Relaxed structures: TiAg

In TiAg, one Ag atom in 16 was replaced by Li, Pd or Au. All runs used one cell of 32 atoms, in which the atoms and the lattice relaxed.

TiAg (P4/nmm), relaxed in LAK (VASP):
{"group": "P4/nmm", "origin": 2, "cell": {"a": 2.956, "c": 8.42}, "sites": [["Ag", "2c", 0.25, 0.25, 0.3697], ["Ti", "2c", 0.25, 0.25, 0.8875]]}

Li substituting for Ag in TiAg (P4/nmm), 1 in 16, relaxed in PBEsol (VASP):
{"group": "I4mm", "cell": {"a": 8.104, "c": 16.113}, "sites": [["Ag", "2a", 0, 0, 0.8115], ["Ag", "4b", 0, 0.5, 0.3107], ["Ag", "8c", 0.247, 0.247, 0.311], ["Ag", "8d", 0, 0.25, 0.938], ["Ag", "8d", 0, 0.251, 0.438], ["Li", "2a", 0, 0, 0.3251], ["Ti", "2a", 0, 0, 0.0661], ["Ti", "2a", 0, 0, 0.5661], ["Ti", "4b", 0, 0.5, 0.0672], ["Ti", "8c", 0.2496, 0.2496, 0.5662], ["Ti", "8d", 0, 0.2491, 0.1823], ["Ti", "8d", 0, 0.2502, 0.6833]]}

Pd substituting for Ag in TiAg (P4/nmm), 1 in 16, relaxed in PBEsol (VASP):
{"group": "I4mm", "cell": {"a": 8.105, "c": 16.077}, "sites": [["Ag", "2a", 0, 0, 0.8121], ["Ag", "4b", 0, 0.5, 0.3121], ["Ag", "8c", 0.2491, 0.2491, 0.3119], ["Ag", "8d", 0, 0.2469, 0.4373], ["Ag", "8d", 0, 0.2507, 0.9387], ["Pd", "2a", 0, 0, 0.3004], ["Ti", "2a", 0, 0, 0.0674], ["Ti", "2a", 0, 0, 0.5672], ["Ti", "4b", 0, 0.5, 0.067], ["Ti", "8c", 0.2499, 0.2499, 0.5673], ["Ti", "8d", 0, 0.2494, 0.1848], ["Ti", "8d", 0, 0.2497, 0.6838]]}

Au substituting for Ag in TiAg (P4/nmm), 1 in 16, relaxed in PBEsol (VASP):
{"group": "I4mm", "cell": {"a": 8.142, "c": 16.008}, "sites": [["Ag", "2a", 0, 0, 0.8115], ["Ag", "4b", 0, 0.5, 0.312], ["Ag", "8c", 0.2489, 0.2489, 0.8119], ["Ag", "8d", 0, 0.2486, 0.4382], ["Ag", "8d", 0, 0.2502, 0.9387], ["Au", "2a", 0, 0, 0.3048], ["Ti", "2a", 0, 0, 0.0668], ["Ti", "2a", 0, 0, 0.5668], ["Ti", "4b", 0, 0.5, 0.0664], ["Ti", "8c", 0.2498, 0.2498, 0.0669], ["Ti", "8d", 0, 0.2498, 0.6834], ["Ti", "8d", 0, 0.2506, 0.1842]]}

Au substituting for Ag in TiAg (P4/nmm), 1 in 16, relaxed in LAK (VASP):
{"group": "I4mm", "cell": {"a": 8.363, "c": 16.816}, "sites": [["Ag", "2a", 0, 0, 0.8103], ["Ag", "4b", 0, 0.5, 0.3106], ["Ag", "8c", 0.2485, 0.2485, 0.8109], ["Ag", "8d", 0, 0.248, 0.4398], ["Ag", "8d", 0, 0.2505, 0.9408], ["Au", "2a", 0, 0, 0.2976], ["Ti", "2a", 0, 0, 0.0687], ["Ti", "2a", 0, 0, 0.569], ["Ti", "4b", 0, 0.5, 0.0687], ["Ti", "8c", 0.2499, 0.2499, 0.5691], ["Ti", "8d", 0, 0.2498, 0.6815], ["Ti", "8d", 0, 0.2504, 0.182]]}
